Relaxed structures: SrBiO3

In SrBiO3, a fraction x of the Bi atoms was replaced by Sb. Every composition used one cell of 10 atoms with 2 of these sites, and the atoms and the lattice relaxed.

SrBiO3 (R3), relaxed in PBEsol (VASP):
{"group": "R3", "cell": {"a": 5.992, "c": 15.773}, "sites": [["Bi", "3a", 0, 0, 0.2173], ["Bi", "3a", 0, 0, 0.5165], ["O", "9b", 0.0052, 0.2781, 0.6028], ["O", "9b", 0.0058, 0.6062, 0.7839], ["Sr", "3a", 0, 0, 0.0007], ["Sr", "3a", 0, 0, 0.7318]]}

SrBiO3 (R3), relaxed in HSE06 (VASP):
{"group": "R3", "cell": {"a": 5.985, "c": 15.881}, "sites": [["Bi", "3a", 0, 0, 0.2163], ["Bi", "3a", 0, 0, 0.5176], ["O", "9b", 0.0022, 0.6022, 0.7854], ["O", "9b", 0.0072, 0.2781, 0.6013], ["Sr", "3a", 0, 0, 0.0007], ["Sr", "3a", 0, 0, 0.7316]]}

SrBiO3 (R3), relaxed in PBEsol+D3(BJ) (SIESTA):
{"group": "R3", "cell": {"a": 6.014, "c": 15.581}, "sites": [["Bi", "3a", 0, 0, 0.2196], ["Bi", "3a", 0, 0, 0.5146], ["O", "9b", 0.0047, 0.278, 0.6046], ["O", "9b", 0.0105, 0.6107, 0.7821], ["Sr", "3a", 0, 0, 0.7322], ["Sr", "3a", 0, 0, 0]]}

Sr2BiSbO6 (R3), relaxed in r2SCAN (VASP):
{"group": "R3", "cell": {"a": 5.888, "c": 15.608}, "sites": [["Bi", "3a", 0, 0, 0.2191], ["O", "9b", 0.0233, 0.2787, 0.5978], ["O", "9b", 0.0839, 0.7388, 0.1184], ["Sb", "3a", 0, 0, 0.5187], ["Sr", "3a", 0, 0, 0.0033], ["Sr", "3a", 0, 0, 0.7365]]}

Sr2BiSbO6 (R3), relaxed in HSE06 (VASP):
{"group": "R3", "cell": {"a": 5.873, "c": 15.692}, "sites": [["Bi", "3a", 0, 0, 0.7827], ["O", "9b", 0.0115, 0.5958, 0.2138], ["O", "9b", 0.0766, 0.3883, 0.0688], ["Sb", "3a", 0, 0, 0.4806], ["Sr", "3a", 0, 0, 0.265], ["Sr", "3a", 0, 0, 0.9975]]}

Sr2BiSbO6 (R3), relaxed in PBEsol+D3(BJ) (SIESTA):
{"group": "R3", "cell": {"a": 5.896, "c": 15.333}, "sites": [["Bi", "3a", 0, 0, 0.7783], ["O", "9b", 0.0071, 0.5962, 0.2176], ["O", "9b", 0.0753, 0.3878, 0.0661], ["Sb", "3a", 0, 0, 0.4832], ["Sr", "3a", 0, 0, 0.2635], ["Sr", "3a", 0, 0, 0.9972]]}

SrSbO3 (R3), unstable to distortion according to a learned potential, relaxed in r2SCAN (VASP):
{"group": "R3", "cell": {"a": 5.829, "c": 15.744}, "sites": [["O", "9b", 0.0201, 0.2802, 0.5971], ["O", "9b", 0.0821, 0.7472, 0.1214], ["Sb", "3a", 0, 0, 0.2132], ["Sb", "3a", 0, 0, 0.5208], ["Sr", "3a", 0, 0, 0.0011], ["Sr", "3a", 0, 0, 0.7359]]}

SrSbO3 (R3), unstable to distortion according to a learned potential, relaxed in HSE06 (VASP):
{"group": "R3", "cell": {"a": 5.819, "c": 15.81}, "sites": [["O", "9b", 0.0016, 0.5871, 0.2111], ["O", "9b", 0.0729, 0.3865, 0.0695], ["Sb", "3a", 0, 0, 0.4784], ["Sb", "3a", 0, 0, 0.7883], ["Sr", "3a", 0, 0, 0.2655], ["Sr", "3a", 0, 0, 0.9996]]}

SrSbO3 (R3), unstable to distortion according to a learned potential, relaxed in PBEsol+D3(BJ) (SIESTA):
{"group": "R3", "cell": {"a": 5.845, "c": 15.457}, "sites": [["O", "9b", 0.0115, 0.2777, 0.6003], ["O", "9b", 0.0745, 0.7406, 0.118], ["Sb", "3a", 0, 0, 0.2166], ["Sb", "3a", 0, 0, 0.5183], ["Sr", "3a", 0, 0, 0.0009], ["Sr", "3a", 0, 0, 0.7358]]}
